Relaxed structures: HfTi3O8

In HfTi3O8, a fraction x of the Hf atoms was replaced by Zr. Every composition used one cell of 24 atoms with 2 of these sites, and the atoms and the lattice relaxed.

HfTi3O8 (P1), relaxed in PBE (Quantum ESPRESSO):
24
Lattice="-5.3231 1.9368 -0.0339 -0.0001 7.7468 0 -2.5155 -1.9366 -7.2154" pbc="T T T"
Ti -2.492 1.937 -7.108
Ti -2.492 5.811 -7.108
O -5.976 0 -6.46
O -5.976 3.873 -6.46
O -2.858 1.937 -5.265
O -2.858 5.81 -5.266
Ti -6.231 3.873 -4.536
Ti -6.231 7.747 -4.536
O -5.833 1.937 -4.387
O -5.833 5.81 -4.387
O -4.385 3.873 -3.812
O -4.385 7.747 -3.812
Ti -4.003 1.937 -3.618
Ti -4.004 5.81 -3.618
O -2.048 1.937 -2.978
O -2.048 5.81 -2.978
O -4.242 1.937 -1.73
O -4.242 5.81 -1.73
Hf -2.275 1.937 -0.943
Hf -2.275 5.81 -0.943
O -1.784 3.873 -0.714
O -1.784 7.747 -0.715
O -0.282 1.937 -0.116
O -0.282 5.81 -0.116
